Orthorhombic Sr2Ga3 from first principles

The starting structure is a calculated one from the Alexandria database (agm002276803).

The geometry is from r2SCAN (our DFT code, 500 eV cutoff) under symmetry constraints. Single-point runs followed with the hybrid HSE06 (our DFT code). Values from PBEsol (our DFT code) and the machine-learned potential PET-OMat-S follow a separate relaxation.

Computing times, on virtual CPUs of a shared AMD EPYC server
Method | k-points | One run
r2SCAN (our DFT code) | 6×6×6 | 1.9 min on 1 CPU
r2SCAN (GPAW) | 6×6×6 | not given
PBEsol (our DFT code) | 6×6×6 | 90 s on 1 CPU
HSE06 (our DFT code) | 6×6×6 | 73 s on 8 CPUs
PET-OMat-S | n/a | under 1 s on 1 CPU
One run is the wall time to compute the 10-atom cell from scratch, at fixed geometry with those k-points, plus any analysis of its bands, orbitals and charges, which differs between methods.

HSE06 tends to make a metal's bands too wide and its moments too large, so a GGA is often nearer to measurement. The density of states is a broadened average over interpolated bands, and can be 20% or more from the value at the Fermi level itself.

{"space_group": "Fdd2 (No. 43)", "abc_angstrom": [10.575, 15.662, 6.337], "angles": [90, 90, 90], "sites": [["Ga", "8a", 0, 0, 0.231], ["Ga", "16b", 0.079, 0.1244, 0.5058], ["Sr", "16b", 0.3314, 0.0521, 0.2473]]}

Property | Method and value
Formation energy (eV/atom) | r2SCAN gives −0.466, PBEsol gives −0.429, PET-OMat-S gives −0.402
Volume per atom (Å³) | r2SCAN gives 26.24, PBEsol gives 25.42, PET-OMat-S gives 26.81
Bulk modulus (GPa) | PBEsol gives 40, PET-OMat-S gives 38
Density of states at E_F (states/eV per atom) | r2SCAN gives 0.54, HSE06 gives 0.45, PBEsol gives 0.59
Shear modulus (GPa) | PBEsol gives 23, PET-OMat-S gives 21
Debye temperature from elasticity (K) | PBEsol gives 243, PET-OMat-S gives 235

It has no band gap in r2SCAN, and the states at the Fermi level are mainly Ga p. It has none in HSE06 either.

At 0 K, PBEsol finds no imaginary vibration at the zone centre.